Relaxed structures: BiSbTe3

One point defect at a time was put into a sheet of BiSbTe3: Te vacancy (next to 2 Bi and 1 Sb); Sb-on-Te antisite (next to 3 Bi and 3 Sb). The perfect cell has 20 atoms. Its lattice was held, and the atoms relaxed.

A neutral Te vacancy (next to 2 Bi and 1 Sb) in a sheet of BiSbTe3, 20-atom cell, relaxed in PBEsol (GPAW):
19
Lattice="-7.4264 4.2791 0 0 -8.5583 0 0 0 20.4585" pbc="T T F"
Te -3.145 -3.262 6.579
Te -6.788 -1.07 6.551
Te -3.145 1.123 6.579
Sb -4.338 -1.07 8.097
Sb -4.548 -5.349 8.187
Bi -0.568 -7.552 8.325
Bi -0.568 -3.146 8.325
Te -1.9 -5.349 10.129
Te -5.482 -3.193 10.213
Te -5.482 1.053 10.213
Te -1.935 -1.07 10.274
Bi -6.796 3.209 12.12
Bi -6.844 -1.07 12.179
Sb -3.064 -3.219 12.303
Sb -3.064 1.08 12.303
Te -0.634 -7.512 13.932
Te -4.309 -5.349 13.931
Te -0.634 -3.186 13.932
Te -4.273 -1.07 13.9

A neutral Sb-on-Te antisite (next to 3 Bi and 3 Sb) in a sheet of BiSbTe3, 20-atom cell, relaxed in PBEsol (GPAW):
20
Lattice="-7.4264 4.2791 0 0 -8.5583 0 0 0 20.4585" pbc="T T F"
Te -6.706 -1.077 6.523
Te -6.706 3.216 6.523
Te -3.192 -3.209 6.579
Te -3.18 1.07 6.574
Bi -0.59 -3.209 8.227
Bi -0.599 -7.488 8.253
Sb -4.373 -5.398 8.299
Sb -4.373 -1.02 8.299
Te -1.878 -5.338 10.248
Te -5.524 -3.209 10.208
Te -1.878 -1.08 10.248
Sb -5.543 1.07 10.191
Sb -3.142 1.07 12.113
Sb -3.076 -3.209 12.245
Bi -6.807 -1.051 12.207
Bi -6.807 3.19 12.207
Te -0.721 -7.488 13.9
Te -4.237 -5.373 13.895
Te -0.696 -3.209 13.949
Te -4.237 -1.046 13.895
